Computed properties of Ti3Mo2Si3C8 (P3m1)

The starting structure is that of SiC (P6_3mc), with 3/8 of the Si replaced by Ti and 1/4 of the Si replaced by Mo in one ordered arrangement.

r2SCAN: meta-GGA DFT (our DFT code), gave the structure
PBEsol: plane-wave DFT (our DFT code), relaxed for itself
PET-OMAD-S: machine-learned potential, relaxed for itself
HSE06: hybrid DFT (our DFT code), relaxed for itself

Computing times, on virtual CPUs of a shared AMD EPYC server
Method | k-points | One run
r2SCAN (our DFT code) | 12×12×2 | 2 min on 1 CPU
r2SCAN (VASP) | 12×12×2 | not given
PBEsol (our DFT code) | 12×12×2 | 77 s on 1 CPU
mBEEF (VASP) | 12×12×2 | not given
r2SCAN (our DFT code, second run) | 12×12×2 | 67 s on 1 CPU
HSE06 (our DFT code) | 11×11×2 | 1.8 min on 8 CPUs
PET-OMAD-S | n/a | under 1 s on 1 CPU
One run is the wall time to compute the 16-atom cell from scratch, at fixed geometry with those k-points, plus any analysis of its bands, orbitals and charges, which differs between methods.

The formation energy's elemental references include diamond-cubic C. HSE06 tends to make a metal's bands too wide and its moments too large, so a GGA is often nearer to measurement. The density of states is a broadened average over interpolated bands, and can be 20% or more from the value at the Fermi level itself. The k-mesh alone can make changes of about 3% in the density of states, so its trend here is hardly resolved.

Trigonal, P3m1 (No. 156), with a = 3.177 Å, c = 21.962 Å
C 1a (0, 0, 0.3534), 1b (1/3, 2/3, 0.2205), 1b (1/3, 2/3, 0.8455), 1c (2/3, 1/3, 0.5983), 1a (0, 0, 0.9592), 1c (2/3, 1/3, 0.0892), 1a (0, 0, 0.7115), 1b (1/3, 2/3, 0.4668)
Si 1a (0, 0, 0.8742), 1a (0, 0, 0.6227), 1b (1/3, 2/3, 0.3808)
Ti 1c (2/3, 1/3, 0.9962), 1c (2/3, 1/3, 0.5022), 1b (1/3, 2/3, 0.1237)
Mo 1b (1/3, 2/3, 0.7506), 1a (0, 0, 0.2572)

Property | r2SCAN | PBEsol | PET-OMAD-S | HSE06
Formation energy (eV/atom) | −0.037 | 0.086 | 0.093 | 0.054
Bulk modulus (GPa) | n/a | n/a | 189 | n/a
Density of states within 0.4 eV of E_F (states/eV per atom) | 0.32 | 0.34 | n/a | 0.24

At 0 K, PBEsol finds no imaginary vibration at the zone centre, though HSE06 finds it unstable, with imaginary vibration at the zone centre (down to 117i cm⁻¹).